Relaxed structures: WHfSiGe3

In WHfSiGe3, every Hf atom was replaced by V, Zr or Ta. Each began in the structure of WHfSiGe3, and the atoms and the lattice relaxed within its symmetry.

WVSiGe3 (C2), relaxed in PBEsol (GPAW):
{"group": "C2", "cell": {"a": 4.724, "b": 8.455, "c": 4.913, "beta": 118.65}, "sites": [["Ge", "2a", 0, 0.842, 0], ["Ge", "2b", 0, 0.588, 0.5], ["Ge", "2b", 0, 0.9157, 0.5], ["Si", "2a", 0, 0.1564, 0], ["V", "2a", 0, 0.5008, 0], ["W", "2b", 0, 0.2472, 0.5]]}

WZrSiGe3 (C2), relaxed in PBEsol (GPAW):
{"group": "C2", "cell": {"a": 4.972, "b": 8.651, "c": 5.067, "beta": 119.35}, "sites": [["Ge", "2a", 0, 0.8439, 0], ["Ge", "2b", 0, 0.5931, 0.5], ["Ge", "2b", 0, 0.9099, 0.5], ["Si", "2a", 0, 0.1558, 0], ["W", "2b", 0, 0.2467, 0.5], ["Zr", "2a", 0, 0.5006, 0]]}

WTaSiGe3 (C2), relaxed in PBEsol (GPAW):
{"group": "C2", "cell": {"a": 4.817, "b": 8.531, "c": 5.028, "beta": 118.61}, "sites": [["Ge", "2a", 0, 0.1582, 0], ["Ge", "2b", 0, 0.59, 0.5], ["Ge", "2b", 0, 0.9069, 0.5], ["Si", "2a", 0, 0.8424, 0], ["Ta", "2a", 0, 0.4994, 0], ["W", "2b", 0, 0.2531, 0.5]]}

WTaSiGe3 (C2), held on the lattice of WHfSiGe3, relaxed in r2SCAN (VASP):
{"group": "C2", "cell": {"a": 4.936, "b": 8.938, "c": 5.008, "beta": 119.51}, "sites": [["Ge", "2a", 0, 0.8453, 0], ["Ge", "2b", 0, 0.5993, 0.5], ["Ge", "2b", 0, 0.9072, 0.5], ["Si", "2a", 0, 0.152, 0], ["Ta", "2a", 0, 0.5007, 0], ["W", "2b", 0, 0.2456, 0.5]]}

WTaSiGe3 (C2), held on the lattice of WHfSiGe3, relaxed in PBEsol (GPAW):
{"group": "C2", "cell": {"a": 4.954, "b": 8.607, "c": 5.066, "beta": 119.27}, "sites": [["Ge", "2a", 0, 0.1585, 0], ["Ge", "2b", 0, 0.5888, 0.5], ["Ge", "2b", 0, 0.9078, 0.5], ["Si", "2a", 0, 0.8418, 0], ["Ta", "2a", 0, 0.4998, 0], ["W", "2b", 0, 0.2533, 0.5]]}
